Relaxed structures: ZnFeNiO4

One point defect at a time was put into ZnFeNiO4: O vacancy (next to 1 Fe, 2 Ni and 1 Zn); Fe vacancy. The perfect cell has 28 atoms. Its lattice was held, and the atoms relaxed.

A neutral O vacancy (next to 1 Fe, 2 Ni and 1 Zn) in ZnFeNiO4 (Imma), 28-atom cell, spin-polarized, relaxed in PBE:
27
Lattice="-5.8042 0 0 0 -5.8258 0 0 0 8.3613" pbc="T T T"
Fe -2.902 -2.892 0.012
O -4.149 -1.412 0.031
O -1.655 -1.412 0.031
O -4.178 -4.394 0.085
O -1.626 -4.394 0.085
Zn 0 -1.461 1.127
O -2.902 -3.053 1.897
Ni -4.316 -4.396 2.065
Ni -1.489 -4.396 2.065
O 0 -5.698 2.283
O 0 -3.04 2.292
Zn -2.902 -1.528 3.125
O -4.517 -4.368 4.117
O -1.287 -4.368 4.117
Fe 0 -5.824 4.171
Fe 0 -2.93 4.154
O -4.54 -1.449 4.171
O -1.264 -1.449 4.171
Zn -2.902 -4.358 5.278
O 0 -0.112 6.043
O 0 -2.794 6.058
Ni -4.353 -1.455 6.277
Ni -1.451 -1.455 6.277
O -2.902 -0.129 6.437
O -2.902 -2.796 6.5
Zn 0 -4.371 7.247
Fe -2.902 -5.765 8.337

A neutral Fe vacancy in ZnFeNiO4 (Imma), 28-atom cell, spin-polarized, relaxed in PBE:
{"group": "P2/m", "cell": {"a": 5.826, "b": 5.804, "c": 8.361, "beta": 90.0}, "sites": [["Fe", "1c", 0, 0, 0.5], ["Fe", "1e", 0.5, 0.5, 0], ["Fe", "1g", 0.5, 0, 0.5], ["Ni", "4o", 0.255, 0.2529, 0.7492], ["O", "2m", 0.0135, 0, 0.7258], ["O", "2m", 0.4741, 0, 0.7289], ["O", "2n", 0.0533, 0.5, 0.7419], ["O", "2n", 0.498, 0.5, 0.768], ["O", "4o", 0.2535, 0.2171, 0.5108], ["O", "4o", 0.2783, 0.271, 0.9755], ["Zn", "2m", 0.257, 0, 0.1134], ["Zn", "2n", 0.2304, 0.5, 0.3712]]}
